Relaxed structures: Al2GeTe

In Al2GeTe, a fraction x of the Ge atoms was replaced by Sn. Every composition used one cell of 8 atoms with 2 of these sites, and the atoms and the lattice relaxed.

Al2GeTe (I-42d), relaxed in PBEsol (VASP):
{"group": "I-42d", "cell": {"a": 5.968, "c": 11.944}, "sites": [["Al", "8d", 0.2078, 0.75, 0.125], ["Ge", "4a", 0, 0, 0], ["Te", "4b", 0, 0, 0.5]]}

Al2GeTe (I-42d), relaxed in BEEF-vdW (VASP):
{"group": "I-42d", "cell": {"a": 6.058, "c": 12.11}, "sites": [["Al", "8d", 0.2074, 0.75, 0.125], ["Ge", "4a", 0, 0, 0], ["Te", "4b", 0, 0, 0.5]]}

Al4SnGeTe2 (I-4), relaxed in PBEsol (VASP):
{"group": "I-4", "cell": {"a": 6.083, "c": 12.226}, "sites": [["Al", "8g", 0.2206, 0.7625, 0.1205], ["Ge", "2a", 0, 0, 0], ["Sn", "2c", 0, 0.5, 0.25], ["Te", "2b", 0, 0, 0.5], ["Te", "2d", 0, 0.5, 0.75]]}

Al4SnGeTe2 (I-4), relaxed in BEEF-vdW (VASP):
{"group": "I-4", "cell": {"a": 6.181, "c": 12.423}, "sites": [["Al", "8g", 0.2201, 0.7628, 0.1205], ["Ge", "2a", 0, 0, 0], ["Sn", "2c", 0, 0.5, 0.25], ["Te", "2b", 0, 0, 0.5], ["Te", "2d", 0, 0.5, 0.75]]}

Al2SnTe (I-42d), relaxed in BEEF-vdW (VASP):
{"group": "I-42d", "cell": {"a": 6.307, "c": 12.709}, "sites": [["Al", "8d", 0.2339, 0.75, 0.125], ["Sn", "4a", 0, 0, 0], ["Te", "4b", 0, 0, 0.5]]}
